Relaxed structures: Y3Ru2Au

A uniaxial stress strained Y3Ru2Au along [100]. Positive strain is tensile. Indices refer to the conventional cell of the ordered crystal (P4/mmm). The atoms and the rest of the lattice relaxed, so that the only stress is the imposed one.

Y3Ru2Au (P4/mmm), relaxed in LDA (VASP):
{"group": "P4/mmm", "cell": {"a": 3.35, "c": 10.414}, "sites": [["Au", "1d", 0.5, 0.5, 0.5], ["Ru", "2h", 0.5, 0.5, 0.1639], ["Y", "1a", 0, 0, 0], ["Y", "2g", 0, 0, 0.3173]]}

Y3Ru2Au (P4/mmm), relaxed in r2SCAN-L (VASP):
{"group": "P4/mmm", "cell": {"a": 3.44, "c": 10.593}, "sites": [["Au", "1d", 0.5, 0.5, 0.5], ["Ru", "2h", 0.5, 0.5, 0.1648], ["Y", "1a", 0, 0, 0], ["Y", "2g", 0, 0, 0.3165]]}

Y3Ru2Au (P4/mmm), -1.5% uniaxial strain along [100], relaxed in r2SCAN (our DFT code):
{"group": "Pmmm", "cell": {"a": 3.387, "b": 3.436, "c": 10.605}, "sites": [["Au", "1h", 0.5, 0.5, 0.5], ["Ru", "2t", 0.5, 0.5, 0.1643], ["Y", "1a", 0, 0, 0], ["Y", "2q", 0, 0, 0.3166]]}

Y3Ru2Au (P4/mmm), -1.5% uniaxial strain along [100], relaxed in PBEsol (our DFT code):
{"group": "Pmmm", "cell": {"a": 3.336, "b": 3.388, "c": 10.569}, "sites": [["Au", "1h", 0.5, 0.5, 0.5], ["Ru", "2t", 0.5, 0.5, 0.1637], ["Y", "1a", 0, 0, 0], ["Y", "2q", 0, 0, 0.3165]]}

Y3Ru2Au (P4/mmm), -1.5% uniaxial strain along [100], relaxed in r2SCAN-L (VASP):
{"group": "Pmmm", "cell": {"a": 3.388, "b": 3.441, "c": 10.686}, "sites": [["Au", "1h", 0.5, 0.5, 0.5], ["Ru", "2t", 0.5, 0.5, 0.1642], ["Y", "1a", 0, 0, 0], ["Y", "2q", 0, 0, 0.3157]]}

Y3Ru2Au (P4/mmm), -1.5% uniaxial strain along [100], relaxed in r2SCAN+rVV10 (our DFT code):
{"group": "Pmmm", "cell": {"a": 3.376, "b": 3.424, "c": 10.538}, "sites": [["Au", "1h", 0.5, 0.5, 0.5], ["Ru", "2t", 0.5, 0.5, 0.1644], ["Y", "1a", 0, 0, 0], ["Y", "2q", 0, 0, 0.3174]]}

Y3Ru2Au (P4/mmm), -1.5% uniaxial strain along [100], relaxed in HSE06 (our DFT code):
{"group": "Pmmm", "cell": {"a": 3.385, "b": 3.437, "c": 10.577}, "sites": [["Au", "1h", 0.5, 0.5, 0.5], ["Ru", "2t", 0.5, 0.5, 0.1642], ["Y", "1a", 0, 0, 0], ["Y", "2q", 0, 0, 0.3145]]}

Y3Ru2Au (P4/mmm), +1.5% uniaxial strain along [100], relaxed in r2SCAN (our DFT code):
{"group": "Pmmm", "cell": {"a": 3.446, "b": 3.49, "c": 10.371}, "sites": [["Au", "1h", 0.5, 0.5, 0.5], ["Ru", "2t", 0.5, 0.5, 0.1663], ["Y", "1a", 0, 0, 0], ["Y", "2q", 0, 0, 0.3188]]}

Y3Ru2Au (P4/mmm), +1.5% uniaxial strain along [100], relaxed in PBEsol (our DFT code):
{"group": "Pmmm", "cell": {"a": 3.389, "b": 3.438, "c": 10.37}, "sites": [["Au", "1h", 0.5, 0.5, 0.5], ["Ru", "2t", 0.5, 0.5, 0.1651], ["Y", "1a", 0, 0, 0], ["Y", "2q", 0, 0, 0.3182]]}

Y3Ru2Au (P4/mmm), +1.5% uniaxial strain along [100], relaxed in r2SCAN-L (VASP):
{"group": "Pmmm", "cell": {"a": 3.442, "b": 3.492, "c": 10.484}, "sites": [["Au", "1h", 0.5, 0.5, 0.5], ["Ru", "2t", 0.5, 0.5, 0.1655], ["Y", "1a", 0, 0, 0], ["Y", "2q", 0, 0, 0.3176]]}

Y3Ru2Au (P4/mmm), +1.5% uniaxial strain along [100], relaxed in r2SCAN+rVV10 (our DFT code):
{"group": "Pmmm", "cell": {"a": 3.435, "b": 3.478, "c": 10.3}, "sites": [["Au", "1h", 0.5, 0.5, 0.5], ["Ru", "2t", 0.5, 0.5, 0.1665], ["Y", "1a", 0, 0, 0], ["Y", "2q", 0, 0, 0.3195]]}

Y3Ru2Au (P4/mmm), +1.5% uniaxial strain along [100], relaxed in HSE06 (our DFT code):
{"group": "Pmmm", "cell": {"a": 3.444, "b": 3.488, "c": 10.331}, "sites": [["Au", "1h", 0.5, 0.5, 0.5], ["Ru", "2t", 0.5, 0.5, 0.1667], ["Y", "1a", 0, 0, 0], ["Y", "2q", 0, 0, 0.3184]]}

Y3Ru2Au (P4/mmm), +3% uniaxial strain along [100], relaxed in r2SCAN (our DFT code):
{"group": "Pmmm", "cell": {"a": 3.448, "b": 3.542, "c": 10.27}, "sites": [["Au", "1h", 0.5, 0.5, 0.5], ["Ru", "2t", 0.5, 0.5, 0.1673], ["Y", "1a", 0, 0, 0], ["Y", "2q", 0, 0, 0.3197]]}

Y3Ru2Au (P4/mmm), +3% uniaxial strain along [100], relaxed in PBEsol (our DFT code):
{"group": "Pmmm", "cell": {"a": 3.397, "b": 3.488, "c": 10.24}, "sites": [["Au", "1h", 0.5, 0.5, 0.5], ["Ru", "2t", 0.5, 0.5, 0.1662], ["Y", "1a", 0, 0, 0], ["Y", "2q", 0, 0, 0.3193]]}

Y3Ru2Au (P4/mmm), +3% uniaxial strain along [100], relaxed in LDA (VASP):
{"group": "Pmmm", "cell": {"a": 3.357, "b": 3.451, "c": 10.186}, "sites": [["Au", "1h", 0.5, 0.5, 0.5], ["Ru", "2t", 0.5, 0.5, 0.1657], ["Y", "1a", 0, 0, 0], ["Y", "2q", 0, 0, 0.3193]]}

Y3Ru2Au (P4/mmm), +3% uniaxial strain along [100], relaxed in r2SCAN-L (VASP):
{"group": "Pmmm", "cell": {"a": 3.445, "b": 3.543, "c": 10.372}, "sites": [["Au", "1h", 0.5, 0.5, 0.5], ["Ru", "2t", 0.5, 0.5, 0.1664], ["Y", "1a", 0, 0, 0], ["Y", "2q", 0, 0, 0.3186]]}

Y3Ru2Au (P4/mmm), +3% uniaxial strain along [100], relaxed in r2SCAN+rVV10 (our DFT code):
{"group": "Pmmm", "cell": {"a": 3.435, "b": 3.53, "c": 10.205}, "sites": [["Au", "1h", 0.5, 0.5, 0.5], ["Ru", "2t", 0.5, 0.5, 0.1674], ["Y", "1a", 0, 0, 0], ["Y", "2q", 0, 0, 0.3203]]}

Y3Ru2Au (P4/mmm), +3% uniaxial strain along [100], relaxed in HSE06 (our DFT code):
{"group": "Pmmm", "cell": {"a": 3.435, "b": 3.54, "c": 10.274}, "sites": [["Au", "1h", 0.5, 0.5, 0.5], ["Ru", "2t", 0.5, 0.5, 0.1671], ["Y", "1a", 0, 0, 0], ["Y", "2q", 0, 0, 0.3189]]}

Y3Ru2Au (P4/mmm), +3% uniaxial strain along [100], other dimensions held, relaxed in r2SCAN (our DFT code):
{"group": "Pmmm", "cell": {"a": 3.438, "b": 3.542, "c": 10.496}, "sites": [["Au", "1h", 0.5, 0.5, 0.5], ["Ru", "2t", 0.5, 0.5, 0.1661], ["Y", "1a", 0, 0, 0], ["Y", "2q", 0, 0, 0.3178]]}

Y3Ru2Au (P4/mmm), +3% uniaxial strain along [100], other dimensions held, relaxed in PBEsol (our DFT code):
{"group": "Pmmm", "cell": {"a": 3.387, "b": 3.488, "c": 10.478}, "sites": [["Au", "1h", 0.5, 0.5, 0.5], ["Ru", "2t", 0.5, 0.5, 0.1651], ["Y", "1a", 0, 0, 0], ["Y", "2q", 0, 0, 0.3173]]}

Y3Ru2Au (P4/mmm), +3% uniaxial strain along [100], other dimensions held, relaxed in r2SCAN-L (VASP):
{"group": "Pmmm", "cell": {"a": 3.44, "b": 3.543, "c": 10.595}, "sites": [["Au", "1h", 0.5, 0.5, 0.5], ["Ru", "2t", 0.5, 0.5, 0.1654], ["Y", "1a", 0, 0, 0], ["Y", "2q", 0, 0, 0.3165]]}

Y3Ru2Au (P4/mmm), +3% uniaxial strain along [100], other dimensions held, relaxed in r2SCAN+rVV10 (our DFT code):
{"group": "Pmmm", "cell": {"a": 3.427, "b": 3.53, "c": 10.427}, "sites": [["Au", "1h", 0.5, 0.5, 0.5], ["Ru", "2t", 0.5, 0.5, 0.1662], ["Y", "1a", 0, 0, 0], ["Y", "2q", 0, 0, 0.3186]]}

Y3Ru2Au (P4/mmm), +3% uniaxial strain along [100], other dimensions held, relaxed in HSE06 (our DFT code):
{"group": "Pmmm", "cell": {"a": 3.436, "b": 3.54, "c": 10.478}, "sites": [["Au", "1h", 0.5, 0.5, 0.5], ["Ru", "2t", 0.5, 0.5, 0.1661], ["Y", "1a", 0, 0, 0], ["Y", "2q", 0, 0, 0.3166]]}
